Relaxed structures: MgV2O2F6

One point defect at a time was put into MgV2O2F6: O interstitial; F interstitial. The perfect cell has 33 atoms. Its lattice was held, and the atoms relaxed.

MgV2O2F6 (C2), spin-polarized, relaxed in r2SCAN:
{"group": "C2", "cell": {"a": 13.352, "b": 4.587, "c": 4.721, "beta": 106.13}, "sites": [["F", "4c", 0.0854, 0.7276, 0.2735], ["F", "4c", 0.0923, 0.2799, 0.9353], ["F", "4c", 0.2013, 0.7777, 0.917], ["Mg", "2a", 0, 0.9882, 0], ["O", "4c", 0.2058, 0.2455, 0.5053], ["V", "4c", 0.1969, 0.4786, 0.2344]]}

MgV2O2F6 (C2), spin-polarized, relaxed in PBEsol:
{"group": "C2", "cell": {"a": 13.367, "b": 4.581, "c": 4.777, "beta": 107.98}, "sites": [["F", "4c", 0.0879, 0.7227, 0.2655], ["F", "4c", 0.0944, 0.2817, 0.9419], ["F", "4c", 0.2003, 0.7761, 0.9055], ["Mg", "2a", 0, 0.9956, 0], ["O", "4c", 0.2094, 0.2344, 0.5086], ["V", "4c", 0.2036, 0.4905, 0.2384]]}

A neutral O interstitial in MgV2O2F6 (C2), 33-atom cell, spin-polarized, relaxed in r2SCAN:
34
Lattice="1.3792 -4.5865 -4.5147 -6.6751 2.2933 -0.0996 1.3792 9.173 -4.5147" pbc="T T T"
V -1.576 4.463 -8
F -3.2 5.439 -7.951
O -2.733 7.849 -7.459
O -0.637 1.118 -6.791
O -0.703 5.796 -6.83
O -1.819 3.432 -6.743
O -1.874 8.196 -6.433
F 0.577 -1.24 -5.721
F 0.664 3.311 -5.735
F 0.688 7.93 -5.705
V -0.89 2.204 -5.578
V -0.827 6.775 -5.513
F -3.983 -0.832 -5.195
F -2.521 1.284 -4.97
F -3.943 3.634 -4.884
F -2.422 5.848 -4.881
F -3.883 8.071 -4.84
Mg -5.267 2.296 -4.669
Mg -5.122 -2.308 -4.618
Mg -5.218 6.773 -4.589
F 0.09 -3.353 -4.302
F 0.057 1.27 -4.201
F 0.127 5.785 -4.19
F -1.522 -1.076 -4.11
F -1.393 3.531 -4.134
F -1.333 8.128 -4.046
V -3.049 -0.061 -3.653
V -2.95 4.49 -3.481
F -4.496 1.188 -3.371
F -4.496 5.617 -3.295
O -2.039 1.137 -2.381
O -3.212 3.415 -2.265
V -2.295 2.147 -1.122
F -3.88 1.277 -0.43

A neutral O interstitial in MgV2O2F6 (C2), 33-atom cell, spin-polarized, relaxed in PBEsol:
34
Lattice="1.4618 -4.581 -4.5482 -6.6834 2.2905 0.0192 1.4618 9.1619 -4.5482" pbc="T T T"
V -1.359 4.501 -7.981
F -2.997 5.441 -7.938
O -2.631 7.889 -7.439
O -0.559 1.073 -6.788
O -0.602 5.74 -6.818
O -1.656 3.392 -6.723
O -1.759 8.142 -6.402
F 0.637 -1.262 -5.721
F 0.723 3.287 -5.718
F 0.748 7.894 -5.711
V -0.874 2.249 -5.568
V -0.765 6.771 -5.493
F -3.89 -0.834 -5.15
F -2.43 1.274 -4.95
F -2.323 5.833 -4.875
F -3.846 3.66 -4.802
F -3.772 8.07 -4.776
Mg 1.475 0.058 -4.63
Mg -5.051 -2.282 -4.546
Mg -5.114 6.783 -4.513
F 0.156 -3.339 -4.339
F 0.104 1.284 -4.208
F 0.213 5.773 -4.192
F -1.47 -1.089 -4.069
F -1.331 3.533 -4.065
F -1.249 8.114 -3.994
V -2.957 -0.053 -3.607
F -4.421 1.188 -3.369
V -2.82 4.53 -3.398
F -4.397 5.593 -3.234
O -2.051 1.093 -2.347
O -3.15 3.365 -2.205
V -2.337 2.165 -1.113
F -3.862 1.269 -0.404

A neutral F interstitial in MgV2O2F6 (C2), 33-atom cell, spin-polarized, relaxed in r2SCAN:
34
Lattice="1.3792 -4.5865 -4.5147 -6.6751 2.2933 -0.0996 1.3792 9.173 -4.5147" pbc="T T T"
Mg 2.481 4.527 -8.536
V -1.46 4.497 -7.944
F -2.987 5.508 -7.85
O -0.571 5.784 -6.868
O -0.76 1.093 -6.828
F 2.041 4.882 -6.77
O -1.764 3.446 -6.725
O -1.767 8.055 -6.695
F 0.493 -1.155 -5.88
V -1.003 2.111 -5.555
F 0.54 3.122 -5.621
V -0.784 6.804 -5.58
F 0.675 7.995 -5.587
Mg -5.046 6.866 -5.088
F -2.638 1.227 -5.005
F -4.032 3.6 -4.937
F -2.337 5.865 -4.946
F -3.696 8.204 -4.771
F -4.098 -1.17 -4.688
Mg 1.366 -0.086 -4.569
F 0.007 -3.104 -4.428
F 0.231 5.788 -4.349
F -1.543 -1.005 -4.24
F -0.052 1.144 -4.22
F -1.552 3.49 -4.146
F -1.25 8.169 -4.035
V -3.059 4.513 -3.562
F -4.477 5.752 -3.579
V -3.072 -0.146 -3.504
F -4.609 0.99 -3.395
O -2.133 1.213 -2.452
O -3.416 3.465 -2.33
V -2.391 2.253 -1.219
F -3.794 1.253 -0.479

A neutral F interstitial in MgV2O2F6 (C2), 33-atom cell, spin-polarized, relaxed in PBEsol:
34
Lattice="1.4618 -4.581 -4.5482 -6.6834 2.2905 0.0192 1.4618 9.1619 -4.5482" pbc="T T T"
Mg 2.675 4.556 -8.6
V -1.263 4.531 -7.937
F -2.809 5.501 -7.841
O -0.667 1.052 -6.84
F 2.163 4.782 -6.829
O -0.461 5.711 -6.845
O -1.632 3.392 -6.718
O -1.617 7.975 -6.695
F 0.558 -1.167 -5.869
V -0.975 2.173 -5.573
F 0.601 3.105 -5.604
V -0.755 6.841 -5.58
F 0.735 7.98 -5.593
F -2.529 1.227 -5.006
Mg -4.99 6.896 -5.023
F -2.237 5.847 -4.942
F -3.946 3.599 -4.837
F -3.617 8.206 -4.725
F -4.003 -1.129 -4.62
Mg 1.422 -0.042 -4.581
F 0.083 -3.085 -4.435
F 0.302 5.801 -4.369
F -1.473 -1.01 -4.179
F -0.015 1.162 -4.239
F -1.489 3.496 -4.097
F -1.199 8.139 -4.013
V -2.939 -0.097 -3.451
V -2.919 4.562 -3.496
F -4.376 5.725 -3.538
F -4.509 0.98 -3.346
O -2.129 1.149 -2.4
O -3.333 3.411 -2.275
V -2.44 2.286 -1.177
F -3.793 1.254 -0.43
